Relaxed structures: PtSSe

In a sheet of PtSSe, every Pt atom was replaced by Ti, Zr or Sn. Each began in the structure of PtSSe, and the atoms and the in-plane lattice relaxed within its symmetry.

A sheet of PtSSe, relaxed in PBEsol (GPAW):
3
Lattice="3.6156 0 0 -1.8078 3.1312 0 0 0 15.4891" pbc="T T F"
Se 0 0 6.483
Pt 1.808 1.044 7.812
S 0 2.087 9.007

A sheet of PtSSe, relaxed in RPBE (SIESTA):
3
Lattice="3.6857 0 0 -1.8428 3.1919 0 0 0 15.4891" pbc="T T F"
Se 0 0 6.42
Pt 1.843 1.064 7.828
S 0 2.128 9.053

A sheet of ZrSSe, relaxed in PBEsol (GPAW):
3
Lattice="3.6802 0 0 -1.8401 3.1871 0 0 0 15.6723" pbc="T T F"
Se 0 0 6.307
Zr 1.84 1.062 7.942
S 0 2.125 9.333

A sheet of SnSSe, relaxed in RPBE (SIESTA):
3
Lattice="3.8638 0 0 -1.9319 3.3461 0 0 0 15.6408" pbc="T T F"
Se 0 0 6.26
Sn 1.932 1.115 7.9
S 0 2.231 9.373

A sheet of SnSSe, held on the lattice of PtSSe, relaxed in PBEsol (GPAW):
3
Lattice="3.6156 0 0 -1.8078 3.1312 0 0 0 15.4891" pbc="T T F"
Se 0 0 6.175
Sn 1.808 1.044 7.818
S 0 2.087 9.307

A sheet of SnSSe, held on the lattice of PtSSe, relaxed in r2SCAN (VASP):
3
Lattice="3.6196 0 0 -1.8098 3.1347 0 0 0 15.4891" pbc="T T F"
Se 0 0 6.179
Sn 1.81 1.045 7.818
S 0 2.09 9.303
